Relaxed structures: NbS2Cl2

One point defect at a time was put into NbS2Cl2: S vacancy (site 2 of 2); Cl vacancy; Nb interstitial. The perfect cell has 30 atoms. Its lattice was held, and the atoms relaxed.

A neutral S vacancy (site 2 of 2) in NbS2Cl2 (C2/m), 30-atom cell, relaxed in PBE+D3(BJ) (VASP):
29
Lattice="-0.6837 -5.5359 -6.172 -0.6837 5.5359 -6.172 8.6292 0 -6.0688" pbc="T T T"
S 4.583 0 -14.247
Cl 6.745 -2.212 -13.704
Cl 6.745 2.212 -13.704
S 2.972 0 -13.042
Nb 7.912 -4.11 -12.302
Nb 7.912 4.11 -12.302
Nb 4.816 -1.434 -12.233
Nb 4.816 1.434 -12.233
S 6.629 0 -11.333
Cl 6.015 -3.331 -10.828
Cl 2.859 -2.296 -10.814
S -0.495 0 -10.793
Cl 2.859 2.296 -10.814
Cl 6.015 3.331 -10.828
S 4.969 0 -10.196
S 2.275 0 -8.148
Cl 1.27 -3.342 -7.518
Cl 4.347 -2.301 -7.515
Cl 4.347 2.301 -7.515
Cl 1.27 3.342 -7.518
S 0.595 0 -7.045
S 6.794 0 -7.041
Nb 2.397 -1.435 -6.11
Nb 2.397 1.435 -6.11
S 4.203 0 -5.209
Cl 0.437 -2.287 -4.737
Cl 0.437 2.287 -4.737
S 2.535 0 -4.086
S -0.175 0 -2.087

A neutral Cl vacancy in NbS2Cl2 (C2/m), 30-atom cell, spin-polarized, relaxed in PBE+D3(BJ) (VASP):
29
Lattice="-0.6837 -5.5359 -6.172 -0.6837 5.5359 -6.172 8.6292 0 -6.0688" pbc="T T T"
S 7.436 -0.043 -16.359
S 4.787 -0.095 -14.28
Cl 6.783 2.332 -13.73
S 3.022 0.064 -13.281
Nb 4.846 1.438 -12.307
Nb 4.699 -1.403 -12.183
S 6.648 -0.06 -11.498
S 0.475 -0.05 -11.435
Cl 6.031 -3.215 -10.948
Cl 2.886 2.268 -10.885
Cl 2.822 -2.314 -10.773
Cl 6.002 3.242 -10.835
S 5.078 0.081 -10.225
S 2.255 0.014 -8.153
Cl 1.122 -3.143 -7.61
Cl 4.349 -2.267 -7.57
Cl 1.285 3.232 -7.575
Cl 4.406 2.296 -7.515
S 0.596 0.014 -7.007
S 6.845 0.032 -6.978
Nb -0.682 4.086 -6.173
Nb -0.632 -4.146 -6.129
Nb 2.416 -1.43 -6.133
Nb 2.419 1.436 -6.11
S 4.232 -0.004 -5.214
Cl 0.489 -2.32 -4.692
Cl 0.435 2.263 -4.719
S 2.564 -0.017 -4.09
S -0.107 -0.001 -2.024

A neutral Nb interstitial in NbS2Cl2 (C2/m), 30-atom cell, spin-polarized, relaxed in PBE+D3(BJ) (VASP):
{"group": "C2", "cell": {"a": 12.42, "b": 11.072, "c": 10.55, "beta": 118.8}, "sites": [["Cl", "4c", 0.0044, 0.4473, 0.2286], ["Cl", "4c", 0.0056, 0.8805, 0.2273], ["Cl", "4c", 0.1471, 0.3776, 0.5601], ["Cl", "4c", 0.1627, 0.9588, 0.5523], ["Cl", "4c", 0.1773, 0.9532, 0.1032], ["Cl", "4c", 0.1774, 0.3783, 0.1045], ["Nb", "2a", 0, 0.5372, 0], ["Nb", "2a", 0, 0.7939, 0], ["Nb", "2b", 0, 0.5731, 0.5], ["Nb", "4c", 0.1851, 0.0366, 0.3323], ["Nb", "4c", 0.1861, 0.2898, 0.3311], ["S", "4c", 0.0203, 0.1631, 0.1473], ["S", "4c", 0.0247, 0.164, 0.3403], ["S", "4c", 0.1592, 0.6653, 0.988], ["S", "4c", 0.1616, 0.667, 0.4571], ["S", "4c", 0.1625, 0.6676, 0.7139], ["S", "4c", 0.1638, 0.6652, 0.1851]]}
